Relaxed structures: U2SiGeO8

The amount of N in U2SiGeO8 was varied, by putting it in place of one O atom (next to 1 Ge) in cells of 48, 24 and 12 atoms. In each cell the atoms and the lattice relaxed.

U2SiGeO8 (I-4), spin-polarized, relaxed in r2SCAN (our DFT code):
{"group": "I-4", "cell": {"a": 5.034, "c": 11.153}, "sites": [["Ge", "2c", 0, 0.5, 0.25], ["O", "8g", 0.1442, 0.2407, 0.9227], ["O", "8g", 0.1484, 0.763, 0.3296], ["Si", "2a", 0, 0, 0], ["U", "2b", 0, 0, 0.5], ["U", "2d", 0, 0.5, 0.75]]}

N substituting for O (next to 1 Ge) in U2SiGeO8 (I-4), 6.25% N, spin-polarized, relaxed in PBEsol (our DFT code):
24
Lattice="-2.5181 -2.509 5.484 2.4966 2.4966 5.4687 -5.0155 5.0065 0.0042" pbc="T T T"
O -1.331 1.725 1.858
O -3.696 3.279 1.863
Ge -5.021 2.497 2.752
U -2.526 5.01 2.759
O -4.253 1.164 3.637
O 0.741 1.167 3.634
O -5.826 3.806 3.634
O -0.809 3.817 3.634
O -1.781 1.294 4.611
O -3.3 3.695 4.615
Si -2.518 -2.509 5.483
U -5.018 -0.006 5.488
U -0.045 0.02 5.517
Si -2.527 2.499 5.483
O -3.732 1.731 6.345
O 1.3 1.737 6.336
O -6.317 3.231 6.345
O -1.316 3.287 6.32
N -1.102 0.798 7.308
O -3.797 4.172 7.306
Ge -2.478 0.027 8.177
U -0.025 2.479 8.184
O -0.78 1.206 10.117
O -4.287 3.789 10.089

N substituting for O (next to 1 Ge) in U2SiGeO8 (I-4), 12.5% N, spin-polarized, relaxed in PBEsol (our DFT code):
12
Lattice="-5.0088 0.0009 0.0122 -0.0009 4.9951 -0.014 2.5185 -2.4823 -5.453" pbc="T T T"
Si 2.511 -2.479 -5.451
U -0.01 0.039 -5.41
O -1.276 -1.712 -4.607
O 1.313 1.743 -4.598
O 1.234 -0.815 -3.624
N -1.081 0.822 -3.626
Ge -2.453 0.038 -2.753
U -0.011 2.496 -2.74
O -3.331 1.306 -1.828
O -1.754 3.661 -1.834
O -4.277 3.792 -0.873
O -0.789 1.212 -0.836

N substituting for O (next to 1 Ge) in U2SiGeO8 (I-4), 12.5% N, spin-polarized, relaxed in r2SCAN (VASP):
12
Lattice="-5.0172 0.0272 0.0198 -0.0272 4.9978 -0.0352 2.5437 -2.4741 -5.5576" pbc="T T T"
U 0.001 0.051 -5.497
O -1.249 -1.699 -4.726
O 1.317 1.773 -4.743
O 1.229 -0.798 -3.668
N -1.079 0.856 -3.638
Ge -2.46 0.052 -2.8
U -0.039 2.492 -2.755
O -3.33 1.332 -1.903
O -1.778 3.67 -1.939
O -4.324 3.829 -0.906
O -0.762 1.23 -0.841
Si -0.007 0.006 -0.013

N substituting for O (next to 1 Ge) in U2SiGeO8 (I-4), 12.5% N, spin-polarized, relaxed in PBE0 (our DFT code):
12
Lattice="-4.9461 0.0039 0.0103 -0.0039 5.0077 -0.0094 2.4858 -2.4959 -5.6933" pbc="T T T"
Si -2.456 -2.48 -5.676
O -1.256 -1.713 -4.822
O 1.297 1.769 -4.811
O 1.188 -0.839 -3.677
N -1.074 0.876 -3.649
U -0.006 2.456 -3.069
Ge -2.435 0.018 -2.824
O -3.323 1.298 -1.97
O -1.708 3.654 -1.968
O -0.791 1.208 -0.78
O -4.203 3.813 -0.807
U -2.488 2.534 -0.092
